Relaxed structures: BaIrNiZn

Films of BaIrNiZn with (11-20) faces were cut to different thicknesses. Each has the bulk's composition, and bare surfaces. The in-plane lattice was held at the bulk's, and all atoms relaxed.

BaIrNiZn (R3m), relaxed in PBEsol:
{"group": "R3m", "cell": {"a": 4.254, "c": 16.238}, "sites": [["Ba", "3a", 0, 0, 0.9995], ["Ir", "3a", 0, 0, 0.4934], ["Ni", "3a", 0, 0, 0.8135], ["Zn", "3a", 0, 0, 0.1876]]}

BaIrNiZn (R3m), relaxed in r2SCAN+rVV10:
{"group": "R3m", "cell": {"a": 4.262, "c": 16.383}, "sites": [["Ba", "3a", 0, 0, 0.0007], ["Ir", "3a", 0, 0, 0.5058], ["Ni", "3a", 0, 0, 0.1861], ["Zn", "3a", 0, 0, 0.8133]]}

The (11-20) surface of BaIrNiZn (R3m), 4.3 Å film, relaxed in r2SCAN:
8
Lattice="7.3978 -0.0409 0 -2.4152 5.5297 0 0 0 15.1274" pbc="T T F"
Zn 4.963 0.76 6.258
Ba 2.27 2.659 6.466
Ni 0.081 4.799 6.601
Ir -1.121 2.846 6.824
Ir 3.786 0.061 8.304
Ni 4.988 2.014 8.526
Ba 4.761 5.404 8.661
Zn 0.056 3.545 8.869

The (11-20) surface of BaIrNiZn (R3m), 4.3 Å film, relaxed in PBEsol:
8
Lattice="7.3095 -0.0005 0 -2.3566 5.4567 0 0 0 15.1274" pbc="T T F"
Zn 4.876 0.762 6.252
Ba 2.272 2.658 6.537
Ni 0.122 4.757 6.603
Ir -1.091 2.801 6.792
Ir 3.742 0.073 8.335
Ni 4.955 2.028 8.524
Ba 4.748 5.386 8.59
Zn 0.043 3.49 8.875

The (11-20) surface of BaIrNiZn (R3m), 4.3 Å film, relaxed in r2SCAN+rVV10:
8
Lattice="7.3515 -0.0267 0 -2.3897 5.4927 0 0 0 15.1274" pbc="T T F"
Zn 4.933 0.749 6.262
Ba 2.27 2.652 6.46
Ni 0.087 4.781 6.603
Ir -1.114 2.829 6.815
Ir 3.756 0.069 8.313
Ni 4.957 2.021 8.524
Ba 4.75 5.385 8.667
Zn 0.063 3.509 8.865

The (11-20) surface of BaIrNiZn (R3m), 6.4 Å film, relaxed in r2SCAN (doubtful: the cells may differ in a second way, such as a distortion that only some of them made, so their differences needn't come from the stated change):
12
Lattice="7.3978 -0.0409 0 -2.4152 5.5297 0 0 0 17.2548" pbc="T T F"
Ba 1.178 1.382 6.092
Zn 4.9 1.397 6.378
Ir -0.89 3.344 6.548
Ni 0.909 5.012 6.634
Ir 3.976 0.661 8.627
Ni 5.921 2.033 8.627
Zn 0.075 4.078 8.627
Ba 3.81 4.11 8.627
Ni 0.909 5.012 10.621
Ir -0.89 3.344 10.707
Zn 4.9 1.397 10.877
Ba 1.178 1.382 11.163

The (11-20) surface of BaIrNiZn (R3m), 6.4 Å film, relaxed in PBEsol (doubtful: the cells may differ in a second way, such as a distortion that only some of them made, so their differences needn't come from the stated change):
12
Lattice="7.3095 -0.0005 0 -2.3566 5.4567 0 0 0 17.2548" pbc="T T F"
Ba 1.178 1.364 6.15
Zn 4.85 1.403 6.381
Ir -0.87 3.31 6.551
Ni 0.931 4.959 6.632
Ir 3.921 0.687 8.627
Ni 5.869 2.047 8.627
Zn 0.096 4.041 8.627
Ba 3.784 4.087 8.627
Ni 0.931 4.959 10.623
Ir -0.87 3.31 10.704
Zn 4.85 1.403 10.874
Ba 1.178 1.364 11.105

The (11-20) surface of BaIrNiZn (R3m), 6.4 Å film, relaxed in r2SCAN+rVV10 (doubtful: the cells may differ in a second way, such as a distortion that only some of them made, so their differences needn't come from the stated change):
12
Lattice="7.3515 -0.0267 0 -2.3897 5.4927 0 0 0 17.2548" pbc="T T F"
Ba 1.178 1.373 6.106
Zn 4.87 1.395 6.378
Ir -0.887 3.33 6.551
Ni 0.92 4.98 6.636
Ir 3.945 0.671 8.627
Ni 5.892 2.032 8.627
Zn 0.087 4.048 8.627
Ba 3.794 4.101 8.627
Ni 0.92 4.98 10.618
Ir -0.887 3.33 10.704
Zn 4.87 1.395 10.877
Ba 1.178 1.373 11.149

The (11-20) surface of BaIrNiZn (R3m), 8.5 Å film, relaxed in r2SCAN:
16
Lattice="7.3978 -0.0409 0 -2.4152 5.5297 0 0 0 19.3823" pbc="T T F"
Ba 2.103 2.608 6.098
Zn 4.747 0.849 6.426
Ir -1.099 2.839 6.646
Ni 0.245 4.817 6.613
Ba 4.926 5.358 8.392
Ir 3.651 0.124 8.566
Ni 5.196 2.047 8.651
Zn 0.014 3.447 8.73
Zn 4.921 0.661 10.652
Ni 0.29 4.832 10.731
Ir -1.256 2.91 10.816
Ba 2.435 2.613 10.99
Ir 3.807 0.054 12.736
Ni 5.152 2.032 12.769
Zn -0.16 3.634 12.957
Ba 4.594 5.352 13.284

The (11-20) surface of BaIrNiZn (R3m), 8.5 Å film, relaxed in PBEsol:
16
Lattice="7.3095 -0.0005 0 -2.3566 5.4567 0 0 0 19.3823" pbc="T T F"
Ba 2.151 2.602 6.222
Zn 4.717 0.814 6.434
Ni 0.261 4.759 6.615
Ir -1.068 2.775 6.657
Ba 4.912 5.361 8.406
Ir 3.565 0.169 8.573
Ni 5.1 2.077 8.652
Zn 0.03 3.399 8.74
Zn 4.863 0.671 10.642
Ni 0.267 4.806 10.73
Ir 6.041 2.897 10.809
Ba 2.436 2.633 10.977
Ir 3.765 0.046 12.725
Ni 5.094 2.03 12.768
Zn -0.116 3.542 12.948
Ba 4.627 5.33 13.16

The (11-20) surface of BaIrNiZn (R3m), 8.5 Å film, relaxed in r2SCAN+rVV10:
16
Lattice="7.3515 -0.0267 0 -2.3897 5.4927 0 0 0 19.3823" pbc="T T F"
Ba 2.147 2.618 6.148
Zn 4.731 0.822 6.432
Ni 0.244 4.784 6.619
Ir -1.107 2.818 6.654
Ba 4.916 5.358 8.412
Ir 3.617 0.127 8.571
Ni 5.137 2.055 8.653
Zn 0.017 3.413 8.732
Zn 4.888 0.654 10.651
Ni 0.267 4.815 10.729
Ir -1.254 2.887 10.811
Ba 2.435 2.625 10.97
Ir 3.763 0.058 12.728
Ni 5.115 2.025 12.763
Zn -0.14 3.581 12.95
Ba 4.628 5.351 13.234
